Relaxed structures: LaIrGe3

Films of LaIrGe3 with (100) faces were cut to different thicknesses. Each has the bulk's composition, and bare surfaces. Indices refer to the conventional cell of the ordered crystal (I4mm). The in-plane lattice was held at the bulk's, and all atoms relaxed.

The (100) surface of LaIrGe3 (I4mm), 4.4 Å film, relaxed in r2SCAN (VASP):
10
Lattice="4.4479 0 0 0 10.098 0 0 0 15.2049" pbc="T T F"
Ge 0 3.457 6.149
Ge 0 8.496 6.388
Ge 2.224 4.985 6.538
La 2.224 0.877 6.659
Ir 2.224 7.461 6.835
Ir 0 2.412 8.37
La 0 5.926 8.546
Ge 0 10.034 8.666
Ge 2.224 3.447 8.817
Ge 2.224 8.506 9.056

The (100) surface of LaIrGe3 (I4mm), 4.4 Å film, relaxed in PBEsol (GPAW):
10
Lattice="4.4126 0 0 0 10.0583 0 0 0 15.2049" pbc="T T F"
Ge 0 3.431 6.139
Ge 0 8.485 6.407
Ge 2.206 4.957 6.513
La 2.206 0.877 6.702
Ir 2.206 7.426 6.842
Ir 0 2.397 8.363
La 0 5.906 8.503
Ge 0 9.987 8.692
Ge 2.206 3.456 8.798
Ge 2.206 8.46 9.065

The (100) surface of LaIrGe3 (I4mm), 6.6 Å film, relaxed in r2SCAN (VASP):
15
Lattice="4.4479 0 0 0 10.098 0 0 0 17.4099" pbc="T T F"
Ge 0 8.419 6.341
Ge 0 3.413 6.38
Ge 2.224 4.999 6.408
Ir 2.224 7.421 6.647
La 2.224 0.841 6.655
Ge 0 0.051 8.705
Ir 0 2.478 8.705
Ge 2.224 3.56 8.705
La 0 5.897 8.705
Ge 2.224 8.605 8.705
La 2.224 0.841 10.755
Ir 2.224 7.421 10.763
Ge 0 3.413 11.03
Ge 2.224 4.999 11.001
Ge 0 8.419 11.069

The (100) surface of LaIrGe3 (I4mm), 6.6 Å film, relaxed in PBEsol (GPAW):
15
Lattice="4.4126 0 0 0 10.0583 0 0 0 17.4099" pbc="T T F"
Ge 0 3.39 6.393
Ge 2.206 4.976 6.42
Ge 0 8.408 6.377
La 2.206 0.852 6.687
Ir 2.206 7.389 6.651
Ge 0 0.034 8.705
Ir 0 2.456 8.705
Ge 2.206 3.547 8.705
La 0 5.866 8.705
Ge 2.206 8.569 8.705
La 2.206 0.852 10.723
Ir 2.206 7.389 10.759
Ge 0 3.39 11.017
Ge 2.206 4.976 10.99
Ge 0 8.408 11.033

The (100) surface of LaIrGe3 (I4mm), 8.8 Å film, relaxed in r2SCAN (VASP):
20
Lattice="4.4479 0 0 0 10.098 0 0 0 19.6148" pbc="T T F"
Ge 0 3.421 6.322
Ge 2.224 5.01 6.347
Ge 0 8.396 6.296
La 2.224 0.768 6.693
Ir 2.224 7.403 6.672
Ge 2.224 3.536 8.606
La 0 5.918 8.647
Ge 0 0.042 8.733
Ir 0 2.464 8.652
Ge 2.224 8.545 8.763
Ge 0 3.496 10.852
Ge 2.224 5.091 10.882
La 2.224 0.869 10.968
Ir 2.224 7.513 10.963
Ge 0 8.585 11.009
Ir 0 2.354 12.943
La 0 5.817 12.922
Ge 2.224 3.347 13.319
Ge 2.224 8.47 13.293
Ge 0 10.059 13.267

The (100) surface of LaIrGe3 (I4mm), 8.8 Å film, relaxed in PBEsol (GPAW):
20
Lattice="4.4126 0 0 0 10.0583 0 0 0 19.6148" pbc="T T F"
Ge 0 3.405 6.34
Ge 2.206 4.991 6.36
Ge 0 8.395 6.353
La 2.206 0.775 6.734
Ir 2.206 7.376 6.689
Ge 2.206 3.521 8.607
Ge 0 0.025 8.741
Ir 0 2.439 8.653
La 0 5.889 8.658
Ge 2.206 8.506 8.778
Ge 0 3.477 10.837
Ge 2.206 5.054 10.873
La 2.206 0.86 10.957
Ir 2.206 7.469 10.962
Ge 0 8.55 11.008
Ir 0 2.347 12.926
La 0 5.804 12.881
Ge 2.206 3.366 13.262
Ge 2.206 8.434 13.274
Ge 0 10.021 13.254
